Relaxed structures: WS3

The crystal structure of WS3 was changed from P6/mmm to P-421m, P4/nmm or Pm-3m. The composition was held, and the atoms and the lattice relaxed within each structure's symmetry.

WS3 (P6/mmm), unstable to distortion according to a learned potential, relaxed in PBE (Quantum ESPRESSO):
{"group": "P6/mmm", "cell": {"a": 9.104, "c": 4.679}, "sites": [["S", "3g", 0, 0.5, 0.5], ["S", "6l", 0.2126, 0.4253, 0], ["W", "3f", 0, 0.5, 0]]}

WS3 (P-421m), relaxed in PBE (Quantum ESPRESSO):
{"group": "P-42_1m", "cell": {"a": 12.712, "c": 3.814}, "sites": [["S", "4e", 0.1412, 0.6412, 0.4265], ["S", "8f", 0.1198, 0.1892, 0.0743], ["W", "4e", 0.2147, 0.7147, 0.9262]]}

WS3 (P4/nmm), unstable to distortion according to a learned potential, relaxed in PBE (Quantum ESPRESSO) (doubtful):
{"group": "P4/nmm", "origin": 2, "cell": {"a": 6.35, "c": 6.471}, "sites": [["S", "2c", 0.25, 0.25, 0.4215], ["S", "4d", 0, 0, 0], ["W", "2c", 0.25, 0.25, 0.0929]]}

WS3 (Pm-3m), unstable to distortion according to a learned potential, relaxed in PBE (Quantum ESPRESSO):
{"group": "Pm-3m", "cell": {"a": 4.682}, "sites": [["S", "3d", 0, 0, 0.5], ["W", "1a", 0, 0, 0]]}
